WNbV2O8 (Cmmm)

This crystal was modelled from WTiV2O8 (Cmmm; itself made from TiO2 by substitution) by replacing Ti by Nb.

The geometry is from LDA (VASP, 520 eV cutoff) under symmetry constraints. Values from the machine-learned potential PET-OMat-S follow a separate relaxation.

Computing times, on virtual CPUs of a shared server
Method | k-points | One run
LDA (VASP) | 7×7×5 | 4.6 min on 4 CPUs
PET-OMat-S | n/a | under 1 s on 1 CPU
One run is the wall time to compute the 12-atom cell from scratch, at fixed geometry with those k-points, plus any analysis of its bands, orbitals and charges, which differs between methods.

The density of states is a broadened average over interpolated bands, and can be 20% or more from the value at the Fermi level itself. LDA often misses the gap of magnetic compounds like this one. The spins were started parallel, and another order may lie lower.

{"space_group": "Cmmm (No. 65)", "abc_angstrom": [6.583, 6.706, 5.586], "angles": [90, 90, 90], "sites": [["O", "8n", 0, 0.2845, 0.2432], ["O", "4g", 0.2056, 0, 0], ["O", "4h", 0.1965, 0, 0.5], ["Nb", "2c", 0, 0.5, 0.5], ["V", "4k", 0, 0, 0.2445], ["W", "2b", 0, 0.5, 0]]}

Property | LDA | PET-OMat-S
Formation energy (eV/atom) | −2.715 | n/a
Spin moment per atom (μB) | 0.13 | n/a
Volume per atom (Å³) | 10.27 | 11.54
Bulk modulus (GPa) | n/a | 201
Density of states within 0.4 eV of E_F (states/eV per atom) | 0.60 | n/a

It has no band gap in LDA, and the states at the Fermi level are mainly V d. In Quantum ESPRESSO, LDA converged to another spin state.

At 0 K, PET-OMat-S finds no imaginary vibration in a supercell of 48 atoms.